Relaxed structures: AgAu3

In AgAu3, one Ag atom in 8 was replaced by Li, Cu or Pd. All runs used one cell of 32 atoms, in which the atoms and the lattice relaxed.

Li substituting for Ag in AgAu3 (Pm-3m), 1 in 8, relaxed in PBEsol:
{"group": "Pm-3m", "cell": {"a": 8.13}, "sites": [["Ag", "1b", 0.5, 0.5, 0.5], ["Ag", "3c", 0, 0.5, 0.5], ["Ag", "3d", 0, 0, 0.5], ["Au", "12i", 0, 0.2473, 0.2473], ["Au", "12j", 0.2497, 0.2497, 0.5], ["Li", "1a", 0, 0, 0]]}

Cu substituting for Ag in AgAu3 (Pm-3m), 1 in 8, relaxed in PBEsol:
{"group": "Pm-3m", "cell": {"a": 8.125}, "sites": [["Ag", "1b", 0.5, 0.5, 0.5], ["Ag", "3c", 0, 0.5, 0.5], ["Ag", "3d", 0, 0, 0.5], ["Au", "12i", 0, 0.2466, 0.2466], ["Au", "12j", 0.2495, 0.2495, 0.5], ["Cu", "1a", 0, 0, 0]]}

Pd substituting for Ag in AgAu3 (Pm-3m), 1 in 8, relaxed in PBEsol:
{"group": "Pm-3m", "cell": {"a": 8.136}, "sites": [["Ag", "1b", 0.5, 0.5, 0.5], ["Ag", "3c", 0, 0.5, 0.5], ["Ag", "3d", 0, 0, 0.5], ["Au", "12i", 0, 0.2488, 0.2488], ["Au", "12j", 0.2498, 0.2498, 0.5], ["Pd", "1a", 0, 0, 0]]}
